Relaxed structures: SnGe7Si4

Biaxial strain was applied to SnGe7Si4 in the (0001) plane. Positive strain is tensile. Indices refer to the conventional cell of the ordered crystal (P3m1). The atoms and the rest of the lattice relaxed, so that the only stress is the imposed one.

SnGe7Si4 (P3m1), +1% biaxial strain in the (0001) plane, relaxed in PBEsol (GPAW):
{"group": "P3m1", "cell": {"a": 4.033, "c": 19.724}, "sites": [["Ge", "1b", "1/3", "2/3", 0.0203], ["Ge", "1b", "1/3", "2/3", 0.146], ["Ge", "1b", "1/3", "2/3", 0.6921], ["Ge", "1c", "2/3", "1/3", 0.3076], ["Ge", "1c", "2/3", "1/3", 0.6501], ["Ge", "1c", "2/3", "1/3", 0.8533], ["Ge", "1c", "2/3", "1/3", 0.979], ["Si", "1b", "1/3", "2/3", 0.3464], ["Si", "1b", "1/3", "2/3", 0.8149], ["Si", "1c", "2/3", "1/3", 0.1844], ["Si", "1c", "2/3", "1/3", 0.5281], ["Sn", "1b", "1/3", "2/3", 0.4779]]}

SnGe7Si4 (P3m1), +2% biaxial strain in the (0001) plane, relaxed in PBEsol (GPAW):
{"group": "P3m1", "cell": {"a": 4.073, "c": 19.665}, "sites": [["Ge", "1b", "1/3", "2/3", 0.0201], ["Ge", "1b", "1/3", "2/3", 0.1463], ["Ge", "1b", "1/3", "2/3", 0.6917], ["Ge", "1c", "2/3", "1/3", 0.3079], ["Ge", "1c", "2/3", "1/3", 0.6502], ["Ge", "1c", "2/3", "1/3", 0.853], ["Ge", "1c", "2/3", "1/3", 0.9793], ["Si", "1b", "1/3", "2/3", 0.3462], ["Si", "1b", "1/3", "2/3", 0.815], ["Si", "1c", "2/3", "1/3", 0.1842], ["Si", "1c", "2/3", "1/3", 0.5276], ["Sn", "1b", "1/3", "2/3", 0.4784]]}

SnGe7Si4 (P3m1), +3% biaxial strain in the (0001) plane, relaxed in PBEsol (GPAW):
{"group": "P3m1", "cell": {"a": 4.113, "c": 19.61}, "sites": [["Ge", "1b", "1/3", "2/3", 0.0198], ["Ge", "1b", "1/3", "2/3", 0.1466], ["Ge", "1b", "1/3", "2/3", 0.6913], ["Ge", "1c", "2/3", "1/3", 0.3083], ["Ge", "1c", "2/3", "1/3", 0.6503], ["Ge", "1c", "2/3", "1/3", 0.8527], ["Ge", "1c", "2/3", "1/3", 0.9795], ["Si", "1b", "1/3", "2/3", 0.3462], ["Si", "1b", "1/3", "2/3", 0.8151], ["Si", "1c", "2/3", "1/3", 0.1841], ["Si", "1c", "2/3", "1/3", 0.5271], ["Sn", "1b", "1/3", "2/3", 0.4789]]}

SnGe7Si4 (P3m1), +3% biaxial strain in the (0001) plane, other dimensions held, relaxed in PBEsol (GPAW):
{"group": "P3m1", "cell": {"a": 4.113, "c": 19.803}, "sites": [["Ge", "1b", "1/3", "2/3", 0.0201], ["Ge", "1b", "1/3", "2/3", 0.1464], ["Ge", "1b", "1/3", "2/3", 0.6915], ["Ge", "1c", "2/3", "1/3", 0.308], ["Ge", "1c", "2/3", "1/3", 0.6501], ["Ge", "1c", "2/3", "1/3", 0.8529], ["Ge", "1c", "2/3", "1/3", 0.9793], ["Si", "1b", "1/3", "2/3", 0.3464], ["Si", "1b", "1/3", "2/3", 0.8148], ["Si", "1c", "2/3", "1/3", 0.1843], ["Si", "1c", "2/3", "1/3", 0.5274], ["Sn", "1b", "1/3", "2/3", 0.4787]]}
